Relaxed structures: Ca3SiO

In Ca3SiO, one O atom in 6 was replaced by H, C or As. All runs used one cell of 30 atoms, in which the atoms and the lattice relaxed.

H substituting for O in Ca3SiO (Imma), 1 in 6, relaxed in r2SCAN:
{"group": "C2/m", "cell": {"a": 11.55, "b": 19.947, "c": 6.682, "beta": 125.33}, "sites": [["Ca", "4i", 0.2413, 0.5, 0.7897], ["Ca", "8j", 0.0234, 0.251, 0.2738], ["Ca", "8j", 0.0236, 0.0867, 0.2809], ["Ca", "8j", 0.0254, 0.4163, 0.2736], ["Ca", "8j", 0.2488, 0.332, 0.2027], ["H", "2a", 0, 0, 0], ["O", "2d", 0, 0.5, 0.5], ["O", "4g", 0, 0.3335, 0], ["O", "4h", 0, 0.1679, 0.5], ["Si", "4i", 0.245, 0, 0.7422], ["Si", "8j", 0.2476, 0.1651, 0.2502]]}

H substituting for O in Ca3SiO (Imma), 1 in 6, relaxed in PBEsol:
{"group": "C2/m", "cell": {"a": 11.452, "b": 19.781, "c": 6.627, "beta": 125.34}, "sites": [["Ca", "4i", 0.2419, 0.5, 0.7904], ["Ca", "8j", 0.0235, 0.251, 0.2739], ["Ca", "8j", 0.0238, 0.0864, 0.2806], ["Ca", "8j", 0.0254, 0.4163, 0.2737], ["Ca", "8j", 0.2489, 0.3321, 0.2026], ["H", "2a", 0, 0, 0], ["O", "2d", 0, 0.5, 0.5], ["O", "4g", 0, 0.3335, 0], ["O", "4h", 0, 0.1678, 0.5], ["Si", "4i", 0.2452, 0, 0.7423], ["Si", "8j", 0.2476, 0.1652, 0.2504]]}

H substituting for O in Ca3SiO (Imma), 1 in 6, relaxed in r2SCAN+D3(BJ)-ATM:
{"group": "C2/m", "cell": {"a": 11.492, "b": 19.849, "c": 6.649, "beta": 125.35}, "sites": [["Ca", "4i", 0.2419, 0.5, 0.7884], ["Ca", "8j", 0.0225, 0.251, 0.2729], ["Ca", "8j", 0.0226, 0.0865, 0.2794], ["Ca", "8j", 0.0243, 0.4163, 0.2726], ["Ca", "8j", 0.2489, 0.332, 0.2045], ["H", "2a", 0, 0, 0], ["O", "2d", 0, 0.5, 0.5], ["O", "4g", 0, 0.3335, 0], ["O", "4h", 0, 0.1679, 0.5], ["Si", "4i", 0.245, 0, 0.7427], ["Si", "8j", 0.2475, 0.1651, 0.2498]]}

C substituting for O in Ca3SiO (Imma), 1 in 6, spin-polarized, relaxed in r2SCAN:
{"group": "C2/m", "cell": {"a": 11.541, "b": 20.158, "c": 6.688, "beta": 125.03}, "sites": [["C", "2a", 0, 0, 0], ["Ca", "4i", 0.2472, 0.5, 0.7062], ["Ca", "8j", 0.0146, 0.2506, 0.7638], ["Ca", "8j", 0.0176, 0.4165, 0.7672], ["Ca", "8j", 0.0176, 0.0851, 0.7681], ["Ca", "8j", 0.2499, 0.1677, 0.7194], ["O", "2d", 0, 0.5, 0.5], ["O", "4g", 0, 0.3336, 0], ["O", "4h", 0, 0.1689, 0.5], ["Si", "4i", 0.2452, 0.5, 0.2371], ["Si", "8j", 0.2469, 0.3308, 0.7462]]}

C substituting for O in Ca3SiO (Imma), 1 in 6, spin-polarized, relaxed in PBEsol:
{"group": "C2/m", "cell": {"a": 11.473, "b": 19.978, "c": 6.637, "beta": 125.17}, "sites": [["C", "2a", 0, 0, 0], ["Ca", "4i", 0.2488, 0.5, 0.7135], ["Ca", "8j", 0.0137, 0.2505, 0.7632], ["Ca", "8j", 0.0151, 0.4166, 0.7644], ["Ca", "8j", 0.017, 0.0845, 0.7678], ["Ca", "8j", 0.2497, 0.1675, 0.7213], ["O", "2d", 0, 0.5, 0.5], ["O", "4g", 0, 0.3335, 0], ["O", "4h", 0, 0.1692, 0.5], ["Si", "4i", 0.2437, 0.5, 0.2381], ["Si", "8j", 0.2466, 0.3309, 0.746]]}

C substituting for O in Ca3SiO (Imma), 1 in 6, spin-polarized, relaxed in r2SCAN+D3(BJ)-ATM:
{"group": "C2/m", "cell": {"a": 11.49, "b": 20.058, "c": 6.657, "beta": 125.02}, "sites": [["C", "2a", 0, 0, 0], ["Ca", "4i", 0.2472, 0.5, 0.7073], ["Ca", "8j", 0.0139, 0.2506, 0.7633], ["Ca", "8j", 0.0168, 0.0851, 0.7669], ["Ca", "8j", 0.0169, 0.4166, 0.7665], ["Ca", "8j", 0.2499, 0.1676, 0.7207], ["O", "2d", 0, 0.5, 0.5], ["O", "4g", 0, 0.3336, 0], ["O", "4h", 0, 0.1689, 0.5], ["Si", "4i", 0.2454, 0.5, 0.2377], ["Si", "8j", 0.2471, 0.3309, 0.7463]]}

As substituting for O in Ca3SiO (Imma), 1 in 6, relaxed in r2SCAN:
{"group": "C2/m", "cell": {"a": 11.789, "b": 20.438, "c": 6.829, "beta": 125.04}, "sites": [["As", "2a", 0, 0, 0], ["Ca", "4i", 0.2302, 0.5, 0.8016], ["Ca", "8j", 0.0268, 0.252, 0.2793], ["Ca", "8j", 0.0295, 0.4158, 0.2769], ["Ca", "8j", 0.0478, 0.0913, 0.3131], ["Ca", "8j", 0.2472, 0.3293, 0.1874], ["O", "2d", 0, 0.5, 0.5], ["O", "4g", 0, 0.3327, 0], ["O", "4h", 0, 0.1707, 0.5], ["Si", "4i", 0.2363, 0.5, 0.2457], ["Si", "8j", 0.2419, 0.3288, 0.7396]]}

As substituting for O in Ca3SiO (Imma), 1 in 6, relaxed in PBEsol:
{"group": "C2/m", "cell": {"a": 11.682, "b": 20.272, "c": 6.773, "beta": 125.09}, "sites": [["As", "2a", 0, 0, 0], ["Ca", "4i", 0.2301, 0.5, 0.8015], ["Ca", "8j", 0.0269, 0.2521, 0.2792], ["Ca", "8j", 0.0299, 0.4158, 0.2773], ["Ca", "8j", 0.0463, 0.0915, 0.3118], ["Ca", "8j", 0.2473, 0.3294, 0.1878], ["O", "2d", 0, 0.5, 0.5], ["O", "4g", 0, 0.3329, 0], ["O", "4h", 0, 0.1712, 0.5], ["Si", "4i", 0.2382, 0.5, 0.248], ["Si", "8j", 0.2426, 0.3291, 0.7405]]}

As substituting for O in Ca3SiO (Imma), 1 in 6, relaxed in r2SCAN+D3(BJ)-ATM:
{"group": "C2/m", "cell": {"a": 11.731, "b": 20.338, "c": 6.799, "beta": 125.09}, "sites": [["As", "2a", 0, 0, 0], ["Ca", "4i", 0.2303, 0.5, 0.8015], ["Ca", "8j", 0.0264, 0.2521, 0.2787], ["Ca", "8j", 0.0292, 0.4158, 0.2768], ["Ca", "8j", 0.047, 0.0914, 0.3124], ["Ca", "8j", 0.2474, 0.3294, 0.1884], ["O", "2d", 0, 0.5, 0.5], ["O", "4g", 0, 0.3329, 0], ["O", "4h", 0, 0.1709, 0.5], ["Si", "4i", 0.2369, 0.5, 0.2461], ["Si", "8j", 0.2423, 0.3289, 0.7404]]}
